Relaxed structures: MnOsAl

A uniaxial stress strained MnOsAl along [100]. Positive strain is tensile. Indices refer to the conventional cell of the ordered crystal (P4/nmm). The atoms and the rest of the lattice relaxed, so that the only stress is the imposed one.

MnOsAl (P4/nmm), relaxed in r2SCAN:
{"group": "P4/nmm", "origin": 2, "cell": {"a": 2.833, "c": 9.362}, "sites": [["Al", "2c", 0.25, 0.25, 0.2261], ["Mn", "2c", 0.25, 0.25, 0.932], ["Os", "2c", 0.25, 0.25, 0.5928]]}

MnOsAl (P4/nmm), relaxed in HSE06:
{"group": "P4/nmm", "origin": 2, "cell": {"a": 2.84, "c": 9.251}, "sites": [["Al", "2c", 0.25, 0.25, 0.224], ["Mn", "2c", 0.25, 0.25, 0.9345], ["Os", "2c", 0.25, 0.25, 0.5916]]}

MnOsAl (P4/nmm), -2% uniaxial strain along [100], relaxed in r2SCAN:
{"group": "Pmmn", "origin": 2, "cell": {"a": 2.776, "b": 2.843, "c": 9.458}, "sites": [["Al", "2b", 0.25, 0.75, 0.7743], ["Mn", "2b", 0.25, 0.75, 0.0681], ["Os", "2b", 0.25, 0.75, 0.4076]]}

MnOsAl (P4/nmm), -2% uniaxial strain along [100], relaxed in PBEsol:
{"group": "Pmmn", "origin": 2, "cell": {"a": 2.756, "b": 2.763, "c": 9.929}, "sites": [["Al", "2b", 0.25, 0.75, 0.7736], ["Mn", "2b", 0.25, 0.75, 0.0648], ["Os", "2b", 0.25, 0.75, 0.4128]]}

MnOsAl (P4/nmm), -2% uniaxial strain along [100], relaxed in HSE06:
{"group": "Pmmn", "origin": 2, "cell": {"a": 2.784, "b": 2.852, "c": 9.321}, "sites": [["Al", "2b", 0.25, 0.75, 0.7761], ["Mn", "2b", 0.25, 0.75, 0.0656], ["Os", "2b", 0.25, 0.75, 0.4084]]}

MnOsAl (P4/nmm), -1% uniaxial strain along [100], relaxed in r2SCAN:
{"group": "Pmmn", "origin": 2, "cell": {"a": 2.805, "b": 2.839, "c": 9.41}, "sites": [["Al", "2b", 0.25, 0.75, 0.7741], ["Mn", "2b", 0.25, 0.75, 0.068], ["Os", "2b", 0.25, 0.75, 0.4074]]}

MnOsAl (P4/nmm), -1% uniaxial strain along [100], relaxed in PBEsol:
{"group": "Pmmn", "origin": 2, "cell": {"a": 2.784, "b": 2.815, "c": 9.509}, "sites": [["Al", "2b", 0.25, 0.75, 0.7744], ["Mn", "2b", 0.25, 0.75, 0.0685], ["Os", "2b", 0.25, 0.75, 0.4086]]}

MnOsAl (P4/nmm), -1% uniaxial strain along [100], relaxed in HSE06:
{"group": "Pmmn", "origin": 2, "cell": {"a": 2.812, "b": 2.849, "c": 9.281}, "sites": [["Al", "2b", 0.25, 0.75, 0.7761], ["Mn", "2b", 0.25, 0.75, 0.0656], ["Os", "2b", 0.25, 0.75, 0.4084]]}

MnOsAl (P4/nmm), +1% uniaxial strain along [100], relaxed in r2SCAN:
{"group": "Pmmn", "origin": 2, "cell": {"a": 2.828, "b": 2.861, "c": 9.318}, "sites": [["Al", "2b", 0.25, 0.75, 0.7737], ["Mn", "2b", 0.25, 0.75, 0.068], ["Os", "2b", 0.25, 0.75, 0.4071]]}

MnOsAl (P4/nmm), +1% uniaxial strain along [100], relaxed in PBEsol:
{"group": "Pmmn", "origin": 2, "cell": {"a": 2.808, "b": 2.84, "c": 9.39}, "sites": [["Al", "2b", 0.25, 0.75, 0.7741], ["Mn", "2b", 0.25, 0.75, 0.0688], ["Os", "2b", 0.25, 0.75, 0.4079]]}

MnOsAl (P4/nmm), +1% uniaxial strain along [100], relaxed in HSE06:
{"group": "Pmmn", "origin": 2, "cell": {"a": 2.833, "b": 2.869, "c": 9.221}, "sites": [["Al", "2b", 0.25, 0.75, 0.7758], ["Mn", "2b", 0.25, 0.75, 0.0655], ["Os", "2b", 0.25, 0.75, 0.4085]]}

MnOsAl (P4/nmm), +2% uniaxial strain along [100], relaxed in r2SCAN:
{"group": "Pmmn", "origin": 2, "cell": {"a": 2.823, "b": 2.89, "c": 9.271}, "sites": [["Al", "2b", 0.25, 0.75, 0.7735], ["Mn", "2b", 0.25, 0.75, 0.0681], ["Os", "2b", 0.25, 0.75, 0.407]]}

MnOsAl (P4/nmm), +2% uniaxial strain along [100], relaxed in PBEsol:
{"group": "Pmmn", "origin": 2, "cell": {"a": 2.805, "b": 2.868, "c": 9.335}, "sites": [["Al", "2b", 0.25, 0.75, 0.7739], ["Mn", "2b", 0.25, 0.75, 0.069], ["Os", "2b", 0.25, 0.75, 0.4077]]}

MnOsAl (P4/nmm), +2% uniaxial strain along [100], relaxed in HSE06:
{"group": "Pmmn", "origin": 2, "cell": {"a": 2.828, "b": 2.897, "c": 9.186}, "sites": [["Al", "2b", 0.25, 0.75, 0.7755], ["Mn", "2b", 0.25, 0.75, 0.0654], ["Os", "2b", 0.25, 0.75, 0.4085]]}

MnOsAl (P4/nmm), +2% uniaxial strain along [100], other dimensions held, relaxed in r2SCAN:
{"group": "Pmmn", "origin": 2, "cell": {"a": 2.833, "b": 2.89, "c": 9.364}, "sites": [["Al", "2b", 0.25, 0.75, 0.7734], ["Mn", "2b", 0.25, 0.75, 0.0677], ["Os", "2b", 0.25, 0.75, 0.4076]]}

MnOsAl (P4/nmm), +2% uniaxial strain along [100], other dimensions held, relaxed in PBEsol:
{"group": "Pmmn", "origin": 2, "cell": {"a": 2.812, "b": 2.868, "c": 9.447}, "sites": [["Al", "2b", 0.25, 0.75, 0.7737], ["Mn", "2b", 0.25, 0.75, 0.0685], ["Os", "2b", 0.25, 0.75, 0.4085]]}

MnOsAl (P4/nmm), +2% uniaxial strain along [100], other dimensions held, relaxed in HSE06:
{"group": "Pmmn", "origin": 2, "cell": {"a": 2.84, "b": 2.897, "c": 9.251}, "sites": [["Al", "2b", 0.25, 0.75, 0.7755], ["Mn", "2b", 0.25, 0.75, 0.0651], ["Os", "2b", 0.25, 0.75, 0.409]]}
